Relaxed structures from a DFT study of Hf on Si's site in Si3N4 (P31c)

They can include metastable forms and reference structures, such as a clean host or a free molecule. Learned potentials proposed many of the starting structures, and made any amorphous part.

A periodic cell (HfN48Si35, charge -4), relaxed in r2SCAN:
84
Lattice="3.8763 -6.7139 5.6197 -7.7525 0 5.6197 -3.8763 -6.7139 -5.6197" pbc="T T T"
N -3.87 -6.731 -3.966
N -6.323 -6.628 -2.597
N -2.593 -4.609 -2.586
N -2.746 -8.836 -2.531
N -1.556 -11.151 -1.326
N -5.162 -9.336 -1.267
N -8.774 -6.388 -1.285
N -1.006 -6.398 -1.277
N -1.159 -2.6 -1.286
N -3.851 -6.693 -1.163
N -5.522 -4.458 -1.192
Si -5.498 -6.165 -1.091
Si -2.545 -5.59 -1.137
Si -3.752 -8.431 -0.852
Si -6.374 -9.647 -0.054
Si -5.266 -3.153 -0.065
Si -1.249 -10.065 -0.002
Si -8 -7.304 -0.026
Si -0.182 -7.251 0.011
Si -2.313 -2.836 -0.016
N -2.584 -9.119 0.12
N -6.39 -6.82 0.187
N -2.658 -4.495 0.197
Si -5.389 -7.556 1.546
N -8.813 -7.057 1.517
N -0.93 -6.916 1.486
N -4.997 -3.773 1.543
N -1.697 -2.276 1.528
N -1.102 -10.877 1.556
N -6.2 -9.195 1.55
Si -3.621 -4.81 1.636
Si 0.355 -11.766 1.663
Si -10.338 -7.885 1.701
Hf -2.903 -7.876 1.684
N -4.173 -6.298 1.673
Si -1.632 -0.542 1.656
N -3.837 -11.109 2.487
N -7.733 -4.493 2.473
N 0.032 -4.442 2.544
Si -5.172 -9.919 2.735
Si -4.101 -12.785 2.809
Si -7.936 -6.225 2.79
Si -0.19 -6.144 2.771
Si -6.175 -3.78 2.781
Si -9.075 -3.451 2.813
Si -1.323 -3.405 2.821
Si -2.22 -10.575 2.882
Si 1.587 -3.761 2.852
N -6.432 -11.335 3.007
N -6.368 -6.823 3.004
N 1.452 -6.693 3.018
N -2.614 -4.531 3.006
N -6.575 -2.105 3.048
N -2.3 -8.969 3.349
N -1 -6.344 4.327
Si -5.497 -6.203 4.33
N -5.605 -4.442 4.301
Si -6.412 -12.281 4.422
N -5.021 -9.415 4.43
Si -3.571 -8.476 4.379
N -3.847 -6.753 4.368
Si 2.286 -6.14 4.424
Si -2.577 -5.6 4.374
Si -7.444 -1.692 4.471
N -4.033 -2.26 5.129
N -7.701 -8.961 5.342
N 0.012 -8.873 5.26
Si -0.216 -7.203 5.604
Si -5.303 -3.316 5.596
Si -6.15 -9.626 5.658
N -6.259 -6.754 5.79
N 1.442 -6.7 5.825
N -2.774 -4.631 5.755
N -6.535 -11.316 5.852
N -2.686 -8.768 5.875
N -6.577 -2.157 5.867
N -1.014 -6.976 7.15
N -5.546 -9.026 7.183
Si -5.482 -7.278 7.237
N -5.059 -4.076 7.151
Si -2.559 -7.8 7.272
N -3.869 -6.679 7.279
Si -3.543 -4.955 7.272
N -3.849 -6.716 10.096

A periodic cell (HfN48Si35, charge -3, atomic moments summing to 0.6 μB), relaxed in r2SCAN:
84
Lattice="3.8763 -6.7139 5.6197 -7.7525 0 5.6197 -3.8763 -6.7139 -5.6197" pbc="T T T"
N -3.883 -6.746 -3.971
N -2.658 -8.872 -2.64
N -6.352 -6.769 -2.585
N -2.623 -4.641 -2.589
N -1.617 -11.134 -1.333
N -5.076 -9.329 -1.336
N -8.81 -6.422 -1.285
N -1.038 -6.417 -1.253
N -5.468 -4.545 -1.275
N -1.163 -2.617 -1.269
Si -3.561 -8.471 -1.218
N -3.868 -6.781 -1.186
Si -5.506 -6.218 -1.154
Si -2.584 -5.62 -1.142
Si -6.22 -9.596 -0.056
Si -1.35 -10.025 -0.022
Si -8.02 -7.279 -0.021
Si -0.209 -7.271 0.037
Si -2.326 -2.883 -0.006
N -2.66 -8.976 0.079
N -6.41 -6.754 0.198
N -2.669 -4.561 0.201
N -1.137 -10.865 1.501
N -5.645 -9.005 1.451
N -8.803 -7.028 1.528
N -5.065 -3.923 1.456
N -1.663 -2.321 1.505
Si 0.316 -11.765 1.643
Si -10.321 -7.857 1.622
Si -5.582 -7.278 1.636
N -0.912 -7 1.556
N -4.095 -6.53 1.569
Si -3.671 -4.918 1.591
Si -1.64 -0.591 1.643
Hf -2.751 -8.077 1.94
N -7.768 -4.474 2.502
N 0.018 -4.463 2.491
N -3.822 -11.204 2.56
Si -6.182 -3.779 2.738
Si -4.101 -12.868 2.825
Si -2.234 -10.537 2.847
Si -4.994 -9.924 2.817
Si -8.005 -6.166 2.828
Si -0.181 -6.156 2.804
Si 1.597 -3.834 2.783
Si -1.361 -3.458 2.773
Si -9.119 -3.448 2.831
N -6.435 -11.257 2.997
N 1.46 -6.674 3.033
N -2.656 -4.585 2.982
N -6.398 -6.739 3.05
N -6.555 -2.108 3.051
N -2.005 -9.021 3.697
N -5.577 -4.41 4.288
Si -6.424 -12.25 4.404
Si -3.603 -8.493 4.37
N -3.852 -6.71 4.41
N -0.991 -6.33 4.352
Si -5.49 -6.154 4.41
Si 2.279 -6.132 4.446
Si -2.566 -5.582 4.412
N -5.079 -9.402 4.489
Si -7.445 -1.691 4.451
N -3.923 -2.244 5.236
N -7.759 -8.965 5.333
N 0.032 -8.885 5.33
Si -1.455 -9.825 5.357
Si -0.209 -7.218 5.626
Si -5.242 -3.297 5.575
Si -6.215 -9.634 5.691
N -6.293 -6.74 5.816
N 1.443 -6.697 5.843
N -2.687 -4.564 5.791
N -6.52 -2.134 5.825
N -6.549 -11.326 5.856
N -2.773 -8.814 5.932
N -5.02 -4.086 7.12
N -5.62 -9.02 7.216
N -1.034 -6.992 7.152
Si -2.574 -7.82 7.267
Si -5.49 -7.279 7.255
N -3.87 -6.671 7.284
Si -3.508 -4.971 7.269
N -3.854 -6.703 10.082

A periodic cell (HfN48Si35, charge -1, atomic moments summing to 0.5 μB), relaxed in r2SCAN:
84
Lattice="3.8763 -6.7139 5.6197 -7.7525 0 5.6197 -3.8763 -6.7139 -5.6197" pbc="T T T"
N -3.874 -6.736 -3.973
N -2.638 -8.865 -2.628
N -6.317 -6.7 -2.582
N -2.618 -4.627 -2.594
N -1.603 -11.146 -1.324
N -5.079 -9.302 -1.332
N -8.792 -6.417 -1.288
N -1.036 -6.404 -1.256
N -1.17 -2.603 -1.29
Si -3.556 -8.478 -1.223
N -3.845 -6.777 -1.154
N -5.488 -4.511 -1.195
Si -5.486 -6.217 -1.111
Si -2.57 -5.599 -1.143
Si -1.334 -10.045 -0.011
Si -6.19 -9.592 -0.034
Si -8.01 -7.281 -0.007
Si -0.193 -7.254 0.013
Si -5.269 -3.21 -0.047
Si -2.328 -2.862 -0.029
N -2.697 -9.049 0.103
N -6.388 -6.786 0.223
N -2.682 -4.535 0.2
N -1.147 -10.87 1.534
N -5.538 -9.028 1.497
N -8.804 -7.012 1.526
N -0.932 -6.936 1.52
N -5.036 -3.889 1.545
N -1.694 -2.305 1.503
Si 0.33 -11.756 1.64
Si -10.315 -7.852 1.626
N -4.133 -6.438 1.565
Si -3.633 -4.87 1.622
Si -1.633 -0.576 1.639
Si -5.57 -7.279 1.682
Hf -2.756 -7.896 1.763
N -3.84 -11.187 2.535
N -7.753 -4.473 2.502
N 0.022 -4.446 2.513
Si -4.086 -12.876 2.817
Si -5.198 -10.136 2.812
Si -8.005 -6.161 2.826
Si -0.179 -6.137 2.801
Si -6.191 -3.781 2.8
Si 1.606 -3.833 2.799
Si -9.108 -3.444 2.811
Si -1.355 -3.434 2.777
Si -2.22 -10.65 2.9
N -6.485 -11.308 3.005
N 1.452 -6.689 3.024
N -2.639 -4.57 3.004
N -6.56 -2.11 3.048
N -6.405 -6.747 3.071
N -2.357 -9.043 3.357
N -1.004 -6.358 4.333
N -5.569 -4.41 4.314
Si -6.433 -12.297 4.435
N -5.049 -9.364 4.363
Si -3.567 -8.446 4.415
N -3.846 -6.707 4.42
Si -5.492 -6.15 4.42
Si 2.27 -6.145 4.442
Si -2.552 -5.571 4.421
Si -7.448 -1.698 4.456
N -7.759 -8.958 5.336
N -0.012 -8.911 5.268
N -3.902 -2.251 5.294
Si -6.186 -9.61 5.631
Si -0.221 -7.235 5.607
Si -5.239 -3.295 5.6
N -6.542 -11.304 5.835
N -6.283 -6.75 5.817
N 1.43 -6.718 5.833
N -2.659 -4.569 5.815
N -6.515 -2.132 5.828
N -2.69 -8.807 5.876
N -5.025 -4.105 7.128
N -5.57 -9.032 7.161
N -1.018 -7.008 7.151
Si -3.544 -5.006 7.242
Si -2.556 -7.828 7.271
Si -5.49 -7.294 7.253
N -3.865 -6.699 7.267
N -3.861 -6.717 10.086

A periodic cell (HfN48Si35, charge +1, atomic moments summing to 0.7 μB), relaxed in r2SCAN:
84
Lattice="3.8763 -6.7139 5.6197 -7.7525 0 5.6197 -3.8763 -6.7139 -5.6197" pbc="T T T"
N -3.878 -6.724 -3.944
N -2.642 -8.852 -2.621
N -6.317 -6.691 -2.583
N -2.625 -4.615 -2.58
N -1.611 -11.14 -1.314
N -5.071 -9.312 -1.315
N -8.794 -6.42 -1.289
N -1.029 -6.396 -1.261
N -1.165 -2.617 -1.271
Si -3.565 -8.474 -1.225
N -5.52 -4.458 -1.226
N -3.857 -6.755 -1.098
Si -5.509 -6.17 -1.135
Si -2.553 -5.584 -1.141
Si -1.315 -10.039 -0.022
Si -6.173 -9.597 -0.011
Si -8.014 -7.277 -0.011
Si -0.145 -7.248 -0.031
Si -5.239 -3.24 -0.013
Si -2.323 -2.876 -0.015
N -2.668 -9.01 0.094
N -6.386 -6.748 0.211
N -2.7 -4.559 0.226
N -5.513 -9.01 1.528
N -8.8 -7.001 1.524
N -0.84 -6.92 1.495
N -1.703 -2.312 1.52
N -1.152 -10.817 1.55
Si -10.305 -7.843 1.632
N -5.046 -3.945 1.557
Si -1.64 -0.585 1.645
Si 0.318 -11.729 1.657
Hf -2.598 -7.829 1.679
Si -5.628 -7.274 1.653
N -4.108 -6.506 1.665
Si -3.626 -4.875 1.66
N -3.873 -11.209 2.515
N -7.757 -4.463 2.502
N 0.029 -4.441 2.518
Si -4.094 -12.89 2.815
Si -5.216 -10.16 2.82
Si -8.016 -6.141 2.815
Si -0.14 -6.124 2.812
Si -6.199 -3.786 2.817
Si 1.612 -3.823 2.802
Si -9.11 -3.436 2.82
Si -1.348 -3.439 2.788
Si -2.285 -10.627 2.868
N -6.503 -11.309 3.026
N 1.476 -6.687 3.031
N -2.625 -4.596 3.02
N -6.401 -6.72 3.059
N -6.553 -2.114 3.06
N -2.616 -8.998 3.25
N -0.999 -6.39 4.321
N -5.551 -4.403 4.321
N -5.06 -9.346 4.359
N -3.847 -6.738 4.393
Si -5.494 -6.13 4.416
Si -2.525 -5.583 4.441
Si -6.43 -12.299 4.452
Si -3.586 -8.475 4.537
Si 2.273 -6.138 4.455
Si -7.445 -1.711 4.471
N -7.749 -8.952 5.31
N -0.009 -8.93 5.27
N -3.878 -2.246 5.32
Si -6.191 -9.61 5.637
Si -0.21 -7.251 5.608
Si -5.224 -3.287 5.611
N -6.552 -11.299 5.846
N -6.247 -6.758 5.804
N 1.433 -6.727 5.836
N -2.649 -4.579 5.83
N -6.502 -2.125 5.839
N -2.655 -8.83 5.904
N -5.021 -4.103 7.136
N -5.57 -9.032 7.163
N -1.007 -7.027 7.15
Si -2.532 -7.833 7.297
Si -5.486 -7.302 7.259
N -3.852 -6.709 7.256
Si -3.547 -5.002 7.255
N -3.859 -6.722 10.101

A periodic cell (HfN48Si35, charge -1, atomic moments summing to 0.6 μB), relaxed in r2SCAN:
84
Lattice="3.8763 -6.7139 5.6197 -7.7525 0 5.6197 -3.8763 -6.7139 -5.6197" pbc="T T T"
N -3.873 -6.746 -3.978
N -2.645 -8.867 -2.605
N -6.348 -6.709 -2.575
N -2.61 -4.618 -2.59
N -5.064 -9.333 -1.285
N -1.033 -6.361 -1.261
N -1.159 -2.659 -1.271
N -3.889 -6.723 -1.19
N -8.795 -6.378 -1.25
Si -5.508 -6.144 -1.152
Si -2.583 -5.602 -1.154
N -5.63 -4.405 -1.185
Si -3.551 -8.481 -1.143
Hf -1.42 -10.106 -0.131
Si -6.187 -9.598 0.005
Si -7.974 -7.252 0.007
Si -0.212 -7.195 0.014
Si -5.245 -3.261 0.034
Si -2.315 -2.904 0.008
N -6.333 -6.739 0.238
N -2.696 -4.583 0.23
N -2.784 -8.666 0.332
N -8.786 -7.013 1.535
N -1.05 -6.987 1.543
N -1.692 -2.327 1.536
N -5.6 -9.026 1.555
Si -10.307 -7.853 1.634
N -5.035 -4.064 1.555
Si 0.282 -11.757 1.696
N -1.191 -10.945 1.743
Si -2.589 -7.767 1.714
Si -5.523 -7.29 1.669
N -3.921 -6.662 1.73
Si -3.583 -4.99 1.67
Si -1.635 -0.583 1.651
N -3.885 -11.181 2.516
N -7.749 -4.484 2.483
N -0.02 -4.509 2.493
Si -4.105 -12.865 2.832
Si -5.239 -10.162 2.817
Si -7.986 -6.165 2.825
Si -0.226 -6.198 2.832
Si 1.553 -3.864 2.767
Si -6.186 -3.828 2.804
Si -9.102 -3.457 2.801
Si -1.357 -3.456 2.82
Si -2.328 -10.532 2.898
N -6.505 -11.331 3.022
N 1.329 -6.926 3.029
N -6.543 -2.15 3.032
N -2.656 -8.825 3.081
N -6.347 -6.694 3.056
N -2.648 -4.594 3.051
N 2.383 -4.712 3.958
N -5.558 -4.392 4.32
Si -6.489 -12.321 4.449
N -5.009 -9.368 4.355
N -1.042 -6.405 4.368
Si 2.255 -6.315 4.353
Si -3.569 -8.412 4.485
N -3.888 -6.711 4.496
Si -5.513 -6.119 4.47
Si -2.57 -5.584 4.475
Si -7.426 -1.763 4.465
N -7.635 -8.789 5.191
N -0.01 -8.953 5.324
N -3.874 -2.218 5.286
Si -6.195 -9.586 5.599
Si -0.227 -7.264 5.637
Si -5.209 -3.267 5.589
N -6.7 -11.262 5.811
N 1.429 -6.75 5.823
N -6.499 -2.144 5.84
N -2.638 -8.808 5.871
N -6.33 -6.629 5.888
N -2.681 -4.571 5.854
N -5.54 -9.061 7.123
N -5.045 -4.075 7.087
Si -5.527 -7.324 7.248
N -1.033 -7.012 7.173
Si -2.571 -7.821 7.289
N -3.902 -6.714 7.299
Si -3.605 -5.001 7.28
N -3.854 -6.81 10.086

A periodic cell (HfN48Si35, charge -2), relaxed in r2SCAN:
84
Lattice="3.8763 -6.7139 5.6197 -7.7525 0 5.6197 -3.8763 -6.7139 -5.6197" pbc="T T T"
N -3.903 -6.813 -3.949
N -2.577 -4.726 -2.662
N -2.715 -8.902 -2.631
N -6.34 -6.738 -2.548
N -5.046 -9.386 -1.297
N -8.757 -6.387 -1.254
N -1.019 -6.405 -1.251
N -1.163 -2.693 -1.276
Si -3.577 -8.452 -1.17
N -3.896 -6.733 -1.175
Si -2.569 -5.622 -1.196
Si -5.52 -6.153 -1.132
N -5.703 -4.434 -1.131
Hf -1.19 -10.211 -0.048
Si -6.176 -9.623 -0.004
Si -7.968 -7.275 0.009
Si -0.177 -7.233 0.024
Si -2.333 -2.924 -0.012
Si -5.265 -3.289 0.054
N -2.748 -8.825 0.245
N -2.703 -4.613 0.203
N -6.328 -6.774 0.255
N -5.587 -9.052 1.545
N -8.782 -7.063 1.541
N -1.034 -7.069 1.54
N -1.736 -2.372 1.538
Si 0.184 -11.812 1.57
Si -10.325 -7.874 1.633
Si -2.575 -7.867 1.633
Si -3.575 -5.041 1.645
N -5.028 -4.098 1.565
Si -5.512 -7.319 1.678
N -3.895 -6.726 1.678
Si -1.662 -0.645 1.679
N -1.011 -10.681 1.952
N -0.075 -4.553 2.387
N -3.845 -11.2 2.502
N -7.74 -4.508 2.475
Si 1.484 -3.869 2.624
Si -4.084 -12.883 2.82
Si -5.205 -10.178 2.812
Si -0.179 -6.252 2.837
Si -7.991 -6.185 2.827
Si -6.188 -3.846 2.804
Si -9.123 -3.502 2.788
Si -1.375 -3.503 2.793
Si -2.298 -10.508 2.939
N -6.491 -11.331 3.016
N -2.667 -4.627 3.041
N -6.541 -2.166 3.031
N -2.691 -8.822 3.068
N 1.389 -6.848 3.123
N -6.337 -6.714 3.062
N 2.129 -4.532 3.968
N -4.967 -9.378 4.344
N -5.562 -4.407 4.316
N -1.041 -6.421 4.363
Si -7.455 -1.742 4.443
Si -6.437 -12.322 4.454
Si -3.558 -8.402 4.476
N -3.891 -6.713 4.491
Si -5.516 -6.133 4.491
Si -2.565 -5.608 4.462
Si 2.383 -6.01 4.73
N -7.54 -8.804 5.178
N -0.04 -8.998 5.309
N -3.861 -2.237 5.264
Si -6.107 -9.577 5.62
Si -0.239 -7.306 5.626
Si -5.209 -3.268 5.556
N -6.572 -11.243 5.808
N -2.665 -4.59 5.843
N -6.505 -2.15 5.821
N -2.639 -8.811 5.871
N 1.376 -6.832 5.897
N -6.312 -6.631 5.922
N -5.034 -4.083 7.051
N -5.504 -9.043 7.155
N -1.036 -7.035 7.178
Si -2.577 -7.827 7.295
N -3.888 -6.71 7.297
Si -3.585 -5.013 7.267
Si -5.531 -7.296 7.351
N -3.814 -6.779 10.063

A periodic cell (HfN48Si35, charge -2), relaxed in r2SCAN:
84
Lattice="3.8763 -6.7139 5.6197 -7.7525 0 5.6197 -3.8763 -6.7139 -5.6197" pbc="T T T"
N -3.898 -6.699 -4.042
N -2.677 -8.75 -2.731
N -6.345 -6.706 -2.59
N -2.61 -4.624 -2.599
N -5.095 -9.332 -1.289
N -8.789 -6.367 -1.267
N -1.022 -6.358 -1.266
N -1.158 -2.66 -1.284
Si -3.449 -8.691 -1.167
N -3.872 -6.76 -1.192
Si -5.468 -6.174 -1.166
Si -2.598 -5.636 -1.167
N -5.622 -4.413 -1.188
Hf -1.439 -10.13 -0.162
Si -6.198 -9.594 -0.002
Si -7.966 -7.239 -0.013
Si -0.226 -7.2 0.016
Si -5.245 -3.266 0.03
Si -2.315 -2.911 -0.003
N -6.324 -6.738 0.225
N -2.697 -4.589 0.217
N -2.751 -8.66 0.365
N -5.598 -9.025 1.55
Si -10.323 -7.785 1.548
N -8.79 -6.96 1.494
N -1.047 -6.962 1.549
N -1.7 -2.325 1.523
N -5.031 -4.064 1.554
Si -1.636 -0.579 1.636
Si 0.276 -11.732 1.683
N -1.185 -10.91 1.742
Si -2.576 -7.758 1.726
Si -5.516 -7.29 1.653
N -3.918 -6.661 1.741
Si -3.579 -4.994 1.66
N -3.871 -11.168 2.511
N -7.743 -4.478 2.481
N -0.012 -4.492 2.524
Si -4.099 -12.853 2.822
Si -5.233 -10.159 2.806
Si -7.991 -6.16 2.812
Si -0.219 -6.168 2.833
Si -6.179 -3.827 2.806
Si -9.104 -3.463 2.793
Si -1.361 -3.451 2.823
Si -2.316 -10.521 2.902
N -6.479 -11.335 3.006
N 1.325 -6.925 3.034
N -6.349 -6.691 3.042
N -2.654 -4.593 3.043
Si 1.519 -3.759 2.967
N -6.541 -2.152 3.005
N -2.648 -8.816 3.097
N 2.551 -4.755 3.929
N -5.014 -9.358 4.348
Si 2.283 -6.323 4.342
N -5.567 -4.387 4.334
Si -6.497 -12.316 4.434
N -1.05 -6.398 4.367
Si -7.416 -1.775 4.436
Si -3.571 -8.404 4.485
N -3.896 -6.707 4.496
Si -5.521 -6.116 4.466
Si -2.581 -5.573 4.479
N -7.653 -8.805 5.211
N -0.012 -8.954 5.316
N -3.885 -2.211 5.293
Si -6.197 -9.584 5.593
Si -0.228 -7.261 5.624
Si -5.219 -3.266 5.632
N -6.678 -11.259 5.806
N 1.424 -6.743 5.807
N -6.491 -2.12 5.797
N -2.638 -8.805 5.866
N -6.335 -6.646 5.878
N -2.718 -4.565 5.857
N -5.542 -9.057 7.119
N -5.076 -4.033 7.146
Si -5.534 -7.317 7.249
N -1.031 -7.004 7.163
Si -2.574 -7.807 7.278
N -3.911 -6.704 7.296
Si -3.655 -4.97 7.307
N -3.834 -6.835 10.07

A periodic cell (HfN48Si35, charge -3, atomic moments summing to 0.5 μB), relaxed in r2SCAN:
84
Lattice="3.8763 -6.7139 5.6197 -7.7525 0 5.6197 -3.8763 -6.7139 -5.6197" pbc="T T T"
N -3.89 -6.728 -3.948
N -2.688 -8.843 -2.614
N -6.348 -6.701 -2.557
N -2.6 -4.63 -2.577
N -1.169 -2.641 -1.256
N -5.058 -9.34 -1.24
N -3.892 -6.698 -1.161
N -8.747 -6.353 -1.222
N -1.028 -6.357 -1.233
N -5.661 -4.404 -1.177
Si -3.57 -8.441 -1.143
Si -5.519 -6.132 -1.14
Si -2.574 -5.573 -1.126
Hf -1.362 -10.269 -0.257
Si -6.202 -9.629 0.044
Si -7.955 -7.236 0.022
Si -0.203 -7.229 0.036
Si -5.291 -3.274 0.05
Si -2.335 -2.804 0.039
N -2.718 -8.739 0.267
N -6.32 -6.719 0.269
N -2.688 -4.548 0.251
N -5.593 -9.012 1.578
Si -10.32 -7.829 1.624
N -8.776 -7.014 1.554
N -1.027 -7.012 1.576
N -5.048 -4.078 1.56
N -1.686 -2.371 1.612
Si 0.271 -11.734 1.69
Si -2.562 -7.816 1.662
Si -5.506 -7.279 1.691
N -3.89 -6.68 1.71
Si -3.565 -4.99 1.685
Si -1.642 -0.634 1.692
N -1.089 -10.769 1.769
N -3.803 -11.159 2.486
N -7.775 -4.469 2.471
N -0.019 -4.514 2.528
Si 1.571 -3.835 2.693
Si -4.113 -12.83 2.829
Si -5.167 -10.162 2.817
Si -7.991 -6.151 2.846
Si -6.22 -3.8 2.779
Si -9.126 -3.433 2.825
Si -2.269 -10.491 2.889
Si -0.214 -6.197 2.894
Si -1.351 -3.486 2.875
N -6.318 -11.391 3.009
N -6.579 -2.122 3.022
N -2.671 -8.804 3.08
N 1.369 -6.783 3.137
N -6.344 -6.673 3.072
N -2.654 -4.608 3.092
N -5.58 -4.363 4.267
N -4.984 -9.364 4.37
N -1.062 -6.406 4.418
Si -7.478 -1.669 4.445
Si -6.443 -12.306 4.469
Si -3.571 -8.381 4.49
N -3.905 -6.69 4.513
Si -5.524 -6.086 4.506
Si 2.262 -5.976 4.562
Si -2.588 -5.557 4.57
N -7.619 -8.805 5.18
N -0.079 -9 5.309
N -3.854 -2.181 5.253
Si -5.232 -3.188 5.478
Si -6.185 -9.556 5.618
Si -0.233 -7.312 5.657
N -6.655 -11.244 5.83
N 1.441 -7.064 5.843
N -6.502 -2.053 5.788
N -2.665 -8.791 5.89
N -6.339 -6.62 5.917
N -2.738 -4.555 5.936
N -5.163 -4.007 6.905
N -5.579 -9.014 7.17
N -1.036 -7.019 7.193
Si -2.611 -7.758 7.296
Si -5.548 -7.261 7.345
N -3.933 -6.664 7.335
Si -3.82 -4.894 7.569
N -4.863 -4.583 9.097
N -3.85 -6.727 10.108

A periodic cell (HfN96Si71), relaxed in r2SCAN:
168
Lattice="0 13.4278 0 11.6288 6.7139 0 -3.8763 6.7139 -11.2395" pbc="T T T"
N -2.83 8.906 -11.062
N 1.257 11.321 -11.024
N 5.303 13.386 -11.046
N -2.424 13.524 -10.98
N 1.21 15.565 -11.032
N -2.621 18.006 -11.027
N 5.008 18.104 -11.003
N 1.418 20.124 -11.024
N 5.072 22.275 -11.026
N 2.718 9.348 -9.708
N -1.663 11.117 -9.719
N 2.857 13.125 -9.711
N -1.146 16.054 -9.719
N 2.181 17.829 -9.714
N -1.032 19.84 -9.713
N 6.725 19.832 -9.716
N 6.065 24.534 -9.718
Si 1.326 12.309 -9.599
Si 6.124 12.843 -9.608
Si -1.616 12.864 -9.598
N 0.014 13.432 -9.591
N 7.765 13.397 -9.603
Si 0.322 15.133 -9.603
Si -2.551 18.998 -9.606
Si 5.171 19.042 -9.587
Si 2.24 19.566 -9.598
N 3.859 20.167 -9.57
Si 4.182 21.855 -9.594
Si 8.071 15.09 -9.539
N 6.609 15.943 -9.501
N 0.011 8.949 -8.758
N 7.751 22.372 -8.754
N 3.87 15.667 -8.728
Si -2.304 16.308 -8.454
Si -0.225 7.263 -8.43
Si 1.576 9.607 -8.434
Si -1.33 9.989 -8.437
Si 3.658 13.977 -8.428
Si 2.519 16.704 -8.433
Si 7.533 20.685 -8.437
Si 6.403 23.41 -8.438
Si 5.428 16.31 -8.348
N -2.58 8.803 -8.21
N 1.208 11.293 -8.215
N -2.456 13.437 -8.216
N 5.299 13.439 -8.216
N 1.243 15.543 -8.214
N -2.665 17.994 -8.217
N 5.083 18.013 -8.198
N 1.413 20.157 -8.21
N 5.121 22.259 -8.214
N -1.022 7.01 -6.893
N 2.183 9.024 -6.904
N -1.159 10.803 -6.906
N 6.593 10.803 -6.906
N 2.846 13.722 -6.9
N -1.687 15.736 -6.928
N 2.712 17.526 -6.902
N 6.72 20.439 -6.912
Si 2.24 7.289 -6.788
Si 0.312 11.725 -6.791
Si 8.062 11.723 -6.798
N -0.004 13.426 -6.786
N 7.751 13.426 -6.795
Si -1.635 14.003 -6.8
Si 6.115 13.994 -6.78
Si 1.317 14.546 -6.794
Si 9.079 14.534 -6.781
N 6.01 15.724 -6.821
Si 4.182 18.443 -6.782
N 3.872 20.144 -6.778
Si 5.192 21.261 -6.794
N 0.007 17.904 -5.955
N 3.872 11.182 -5.939
N 7.742 17.881 -5.932
Si -1.346 16.874 -5.672
Si -0.216 6.156 -5.619
Si 2.522 10.15 -5.63
Si 5.446 10.533 -5.629
Si 3.649 12.867 -5.62
Si 6.386 16.857 -5.587
Si 1.572 17.244 -5.627
Si 9.32 17.228 -5.638
Si 7.52 19.574 -5.64
N 1.421 6.692 -5.397
N 5.084 8.845 -5.41
N 1.245 11.311 -5.408
N 9.002 11.312 -5.417
N 5.296 13.38 -5.401
N 8.953 15.546 -5.405
N 1.214 15.557 -5.409
N 5.104 18.014 -5.397
N 9.166 20.101 -5.425
N -1.171 16.034 -4.17
N -1.022 6.389 -4.081
N 2.717 9.323 -4.106
N 6.059 11.101 -4.094
N 2.836 13.116 -4.088
N 6.596 16.037 -4.066
N 2.176 17.822 -4.089
N 9.968 17.79 -4.124
N 6.695 19.822 -4.122
Si 2.24 6.129 -3.972
N 3.866 6.705 -3.976
Si 4.185 8.404 -3.99
Si 1.304 12.301 -3.983
Si 9.076 12.284 -3.977
Si 6.116 12.833 -3.975
N -0.022 13.418 -3.977
N 7.752 13.405 -3.977
Si 0.295 15.122 -3.998
Si 8.062 15.111 -3.979
Si 5.177 19.01 -3.988
Si 9.984 19.517 -4.016
N 7.71 8.903 -3.202
N 0.01 8.939 -3.139
N 3.876 15.656 -3.144
Si 9.279 9.542 -2.931
Si 7.51 7.213 -2.84
Si -0.216 7.259 -2.81
Si 1.58 9.594 -2.829
Si 6.388 9.959 -2.833
Si 3.644 13.975 -2.813
Si 5.443 16.314 -2.807
Si 2.527 16.686 -2.826
Si 10.285 16.683 -2.83
N 1.429 6.734 -2.581
N 5.104 8.816 -2.599
N 8.968 11.243 -2.594
N 1.213 11.277 -2.606
N 5.286 13.442 -2.592
N 1.234 15.535 -2.609
N 8.998 15.538 -2.605
N 5.096 18.004 -2.599
N 9.098 19.979 -2.632
N 9.931 8.809 -1.547
N 2.771 4.048 -1.286
N 6.722 7.015 -1.29
Si 9.973 7.143 -1.268
N 2.211 9.037 -1.302
N 6.584 10.79 -1.305
N 2.831 13.76 -1.268
N 10.602 13.773 -1.276
N 6.045 15.743 -1.272
N 10.474 17.497 -1.29
Si 4.211 5.007 -1.176
N 3.882 6.704 -1.167
Si 2.263 7.31 -1.167
Si 5.193 7.832 -1.174
Si 0.327 11.686 -1.175
Si 8.033 11.735 -1.189
N -0.001 13.373 -1.184
N 7.738 13.441 -1.198
Si 6.111 14.012 -1.172
Si 1.273 14.543 -1.184
Si 9.059 14.557 -1.175
N 0.18 4.659 -0.445
N 3.881 11.2 -0.325
N 7.753 17.899 -0.322
Hf 10.352 10.07 -0.08
Si 1.617 3.862 -0.021
Si 7.527 6.157 -0.009
Si 2.543 10.15 -0.015
Si 5.45 10.539 -0.012
Si 3.65 12.885 -0.006
Si 11.452 12.971 -0.002
Si 6.403 16.87 -0.003
Si 9.324 17.244 -0.01
